Computed properties of Hf3ZrTi2N4 (Cm)

Hf3ZrTi2N4 was modelled from Zr2TiN2 (C2/m) by replacing 75% of the Zr by Hf in an ordered pattern.

Method
The geometry is from r2SCAN (VASP, 520 eV cutoff) under symmetry constraints. Values from PBEsol (VASP) follow a separate relaxation.

Computing times, on virtual CPUs of a shared Intel Xeon server
Method | k-points | One run
r2SCAN (VASP) | 8×8×6 | 3.2 min on 8 CPUs
PBEsol (VASP) | 8×8×6 | 3.4 min on 4 CPUs
r2SCAN-L (VASP) | 8×8×6 | 3.2 min on 6 CPUs
r2SCAN+rVV10 (VASP) | 8×8×6 | 5.4 min on 6 CPUs
One run is the wall time to compute the 10-atom cell from scratch, at fixed geometry with those k-points, plus any analysis of its bands, orbitals and charges, which differs between methods.

Optical values are for the mean permittivity over polarisations, from direct transitions, broadened by 0.1 eV or more, and lack excitons, local fields and phonons. They have a k-mesh of their own (12×12×8), which can leave them a few per cent off. Free electrons have Gaussian fillings of 0.2 eV here, and an assumed damping of 0.1 eV. In tests on known metals, the reflectance of orange or red light was typically 5 points off, but up to 30 in coloured ones such as copper and gold. In tests on known crystals, the index and extinction at 193 nm were typically 0.1 off, and at times 0.6. The density of states is a broadened average over interpolated bands, and can be 20% or more from the value at the Fermi level itself.

Properties
Property | Method and value
Formation energy (eV/atom) | r2SCAN gives −1.683, PBEsol gives −1.668
Volume per atom (Å³) | r2SCAN gives 13.10, PBEsol gives 12.88
Reflectance at 589 nm (%) | r2SCAN gives 51.6, PBEsol gives 51.0
Refractive index at 589 nm | r2SCAN gives 2.87, PBEsol gives 2.76
Extinction coefficient at 193 nm | r2SCAN gives 1.55, PBEsol gives 1.66
Density of states within 0.4 eV of E_F (states/eV per atom) | r2SCAN gives 0.41, PBEsol gives 0.45

It has no band gap in r2SCAN, and the states at the Fermi level are mainly Ti d and Hf d.

Structure
The crystal is monoclinic (Cm). Its primitive cell in POSCAR format:
Hf3ZrTi2N4
1.0
5.0366 -2.3103 -0.0048
5.0366 2.3103 -0.0048
-2.5085 0 5.6313
N Ti Hf Zr
4 2 3 1
Direct
0.1692 0.1692 0.0848
0.8333 0.8333 0.9125
0.491 0.491 0.7461
0.5036 0.5036 0.2519
0.3516 0.3516 0.3968
0.6472 0.6472 0.6035
0.0186 0.0186 0.2646
0.9841 0.9841 0.7368
0.3267 0.3267 0.8976
0.6748 0.6748 0.1054